Relaxed structures: Ti3CN2

One point defect at a time was put into Ti3CN2: Ti vacancy (site 1 of 4); Ti vacancy (site 2 of 4); Ti vacancy (site 3 of 4). The perfect cell has 36 atoms. Its lattice was held, and the atoms relaxed.

A neutral Ti vacancy (site 1 of 4) in Ti3CN2 (C2/m), 36-atom cell, relaxed in r2SCAN:
35
Lattice="2.8569 -2.1303 5.7165 -1.9103 4.2605 5.7194 -4.7672 -6.3908 0.0029" pbc="T T T"
N -4.766 -6.39 0.003
C -1.915 -2.131 0.956
Ti -3.772 -6.381 1.875
N -3.817 -4.262 1.915
N -0.879 -0.001 2.82
Ti -0.979 -2.097 2.863
Ti -0.997 2.081 2.894
N -2.861 -6.391 3.804
Ti -2.898 -4.326 3.808
N -2.86 -2.231 3.783
Ti -4.74 -2.094 4.731
C -4.772 -4.274 4.764
Ti 0.014 -4.285 4.761
C -0.005 -2.118 4.759
Ti -0.1 -0.004 4.781
Ti -1.95 -2.088 5.634
Ti -1.928 -6.4 5.743
N -1.92 -4.262 5.713
Ti -1.934 2.108 5.69
N -1.869 0.005 5.81
Ti -3.775 0.001 6.616
Ti -3.815 -4.261 6.672
C -3.813 -2.125 6.655
Ti 0.907 -2.131 6.724
C 0.931 -0.005 6.696
N -0.995 -2.137 7.554
N -0.954 2.135 7.642
Ti -0.912 -4.226 7.657
Ti -0.904 -0.056 7.708
N -2.852 -4.25 8.578
Ti -2.774 -2.123 8.575
N -2.854 -0.01 8.584
N 0.007 0.102 9.537
Ti -0.039 2.195 9.556
C -1.956 -2.127 10.504

A neutral Ti vacancy (site 1 of 4) in Ti3CN2 (C2/m), 36-atom cell, relaxed in PBEsol:
35
Lattice="2.8366 -2.1158 5.6758 -1.8967 4.2315 5.6786 -4.7333 -6.3473 0.0028" pbc="T T T"
N 0.001 -0.001 0.001
C -1.901 -2.116 0.949
Ti -3.75 -6.339 1.865
N -3.789 -4.232 1.901
Ti -0.972 -2.085 2.843
N -0.883 -0.002 2.805
Ti -0.987 2.071 2.869
N -2.842 -6.347 3.779
Ti -2.868 -4.293 3.78
N -2.84 -2.201 3.758
Ti 0.013 -4.252 4.724
C -4.737 -4.242 4.731
Ti -4.709 -2.085 4.698
C -0.004 -2.106 4.727
Ti -0.09 -0.004 4.741
Ti -1.935 -2.075 5.598
Ti -1.912 -6.355 5.699
N -1.904 -4.23 5.673
Ti -1.918 2.094 5.652
N -1.86 0.004 5.758
Ti -3.787 -4.233 6.628
C -3.786 -2.111 6.609
Ti -3.752 0.002 6.579
C 0.926 -0.005 6.643
Ti 0.906 -2.116 6.675
N -0.982 -2.121 7.507
Ti -0.917 -4.199 7.601
N -0.948 2.117 7.585
Ti -0.906 -0.052 7.651
N -2.835 -4.225 8.517
Ti -2.766 -2.109 8.513
N -2.837 -0.006 8.522
N 0.006 0.086 9.47
Ti -0.028 2.177 9.484
C -1.931 -2.113 10.425

A neutral Ti vacancy (site 2 of 4) in Ti3CN2 (C2/m), 36-atom cell, relaxed in r2SCAN:
{"group": "P-1", "cell": {"a": 6.736, "b": 7.383, "c": 7.973, "alpha": 107.91, "beta": 90.01, "gamma": 111.42}, "sites": [["C", "2i", 0.0529, 0.8863, 0.6097], ["C", "2i", 0.2789, 0.4463, 0.0582], ["C", "2i", 0.3857, 0.2129, 0.2708], ["N", "1a", 0, 0, 0], ["N", "1f", 0.5, 0, 0.5], ["N", "2i", 0.1105, 0.7766, 0.2208], ["N", "2i", 0.1672, 0.6639, 0.8315], ["N", "2i", 0.2094, 0.5588, 0.4417], ["N", "2i", 0.3284, 0.3247, 0.6741], ["N", "2i", 0.4446, 0.1093, 0.8883], ["Ti", "1c", 0, 0.5, 0], ["Ti", "2i", 0.0726, 0.3887, 0.6063], ["Ti", "2i", 0.1181, 0.2846, 0.2297], ["Ti", "2i", 0.1633, 0.1604, 0.8386], ["Ti", "2i", 0.226, 0.0592, 0.4461], ["Ti", "2i", 0.2829, 0.9456, 0.0567], ["Ti", "2i", 0.3335, 0.8237, 0.6606], ["Ti", "2i", 0.3899, 0.716, 0.2809], ["Ti", "2i", 0.4446, 0.6054, 0.8813]]}

A neutral Ti vacancy (site 2 of 4) in Ti3CN2 (C2/m), 36-atom cell, relaxed in PBEsol:
{"group": "P-1", "cell": {"a": 6.689, "b": 7.331, "c": 7.918, "alpha": 107.92, "beta": 90.02, "gamma": 111.41}, "sites": [["C", "2i", 0.0533, 0.8867, 0.6098], ["C", "2i", 0.2789, 0.446, 0.0578], ["C", "2i", 0.3862, 0.2148, 0.2723], ["N", "1a", 0, 0, 0], ["N", "1f", 0.5, 0, 0.5], ["N", "2i", 0.1103, 0.7766, 0.2214], ["N", "2i", 0.1672, 0.6644, 0.8318], ["N", "2i", 0.2108, 0.5584, 0.4419], ["N", "2i", 0.3294, 0.3257, 0.6731], ["N", "2i", 0.4448, 0.1098, 0.8882], ["Ti", "1c", 0, 0.5, 0], ["Ti", "2i", 0.072, 0.3891, 0.6075], ["Ti", "2i", 0.1169, 0.2843, 0.229], ["Ti", "2i", 0.1636, 0.1608, 0.8383], ["Ti", "2i", 0.2261, 0.0588, 0.4459], ["Ti", "2i", 0.2817, 0.9448, 0.0559], ["Ti", "2i", 0.3335, 0.8246, 0.6611], ["Ti", "2i", 0.3902, 0.7172, 0.2812], ["Ti", "2i", 0.4443, 0.6063, 0.8821]]}

A neutral Ti vacancy (site 3 of 4) in Ti3CN2 (C2/m), 36-atom cell, relaxed in r2SCAN:
35
Lattice="2.8569 -2.1303 5.7165 -1.9103 4.2605 5.7194 -4.7672 -6.3908 0.0029" pbc="T T T"
C -1.919 -2.178 0.952
Ti -3.888 -6.399 1.867
N -3.824 -4.267 1.915
Ti -0.98 -2.082 2.801
Ti -0.971 2.087 2.845
N -0.968 -4.274 2.856
N -0.92 0.006 2.932
Ti -2.861 -0.002 3.739
N -2.88 -6.395 3.828
Ti -2.894 -4.261 3.816
N -2.845 -2.127 3.784
Ti -4.743 -2.124 4.734
C -0.02 -2.136 4.716
C -4.751 -4.254 4.767
Ti 0.009 -4.234 4.78
Ti 0.021 -0.037 4.825
N -1.904 -4.253 5.72
N -6.598 -2.134 5.68
Ti -1.838 -2.124 5.743
N -1.902 -0.007 5.729
Ti -1.929 2.158 5.716
Ti -1.936 -6.429 5.761
Ti -3.815 -4.228 6.685
C -3.835 -2.13 6.679
Ti -3.802 -0.031 6.659
C 0.945 0.049 6.697
Ti -0.89 -4.221 7.572
Ti -0.893 -0.027 7.613
N -0.967 2.135 7.631
N -1.046 -2.126 7.673
N -2.867 -4.247 8.582
Ti -2.905 -2.132 8.611
N -0.003 0 9.523
Ti -0.062 2.132 9.608
C -1.896 -2.137 10.473

A neutral Ti vacancy (site 3 of 4) in Ti3CN2 (C2/m), 36-atom cell, relaxed in PBEsol:
35
Lattice="2.8366 -2.1158 5.6758 -1.8967 4.2315 5.6786 -4.7333 -6.3473 0.0028" pbc="T T T"
C -1.903 -2.149 0.946
Ti -3.859 -6.354 1.86
N -3.794 -4.236 1.9
N -0.958 -4.241 2.836
Ti -0.97 -2.074 2.788
Ti -0.962 2.077 2.826
N -0.919 0.005 2.901
Ti -2.835 -0.001 3.717
N -2.86 -6.351 3.798
Ti -2.863 -4.232 3.788
N -2.825 -2.113 3.762
C -4.72 -4.227 4.733
Ti 0.006 -4.208 4.741
Ti -4.707 -2.11 4.698
C -0.014 -2.121 4.696
Ti 0.018 -0.031 4.785
N -6.561 -2.12 5.645
Ti -1.918 -6.384 5.713
N -1.892 -4.226 5.678
Ti -1.835 -2.11 5.702
N -1.89 -0.004 5.685
Ti -1.914 2.144 5.676
Ti -3.788 -4.205 6.64
C -3.807 -2.115 6.63
Ti -3.777 -0.025 6.615
C 0.939 0.034 6.645
Ti -0.897 -4.194 7.525
N -1.029 -2.112 7.612
Ti -0.9 -0.026 7.561
N -0.958 2.119 7.576
N -2.847 -4.222 8.52
Ti -2.886 -2.117 8.548
N -0.003 0 9.456
Ti -0.049 2.117 9.53
C -1.885 -2.121 10.4
